Relaxed structures: VMo2NbO8

The amount of Bi in VMo2NbO8 was varied, by putting it in place of one Mo atom (site 1 of 2) in cells of 36 and 24 atoms. In each cell the atoms and the lattice relaxed.

VMo2NbO8 (Pmmm), relaxed in PBEsol (VASP) (doubtful):
{"group": "Pmmm", "cell": {"a": 2.771, "b": 6.789, "c": 6.866}, "sites": [["Mo", "1d", 0.5, 0, 0.5], ["Mo", "1f", 0.5, 0.5, 0], ["Nb", "1g", 0, 0.5, 0.5], ["O", "2o", 0.5, 0.2052, 0], ["O", "2p", 0.5, 0.2847, 0.5], ["O", "2q", 0, 0, 0.2852], ["O", "2r", 0, 0.5, 0.2117], ["V", "1a", 0, 0, 0]]}

Bi substituting for Mo (site 1 of 2) in VMo2NbO8 (Pmmm), 25% Bi, spin-polarized, relaxed in PBEsol (VASP) (doubtful):
{"group": "Cmmm", "cell": {"a": 6.104, "b": 13.382, "c": 6.735}, "sites": [["Bi", "2a", 0, 0, 0], ["Mo", "2b", 0, 0.5, 0], ["Mo", "4j", 0, 0.2444, 0.5], ["Nb", "4h", 0.2425, 0.5, 0.5], ["O", "4k", 0, 0, 0.3246], ["O", "4l", 0, 0.5, 0.2961], ["O", "8n", 0, 0.2403, 0.2047], ["O", "8p", 0.2103, 0.3913, 0], ["O", "8q", 0.2322, 0.352, 0.5], ["V", "4e", 0.25, 0.25, 0]]}
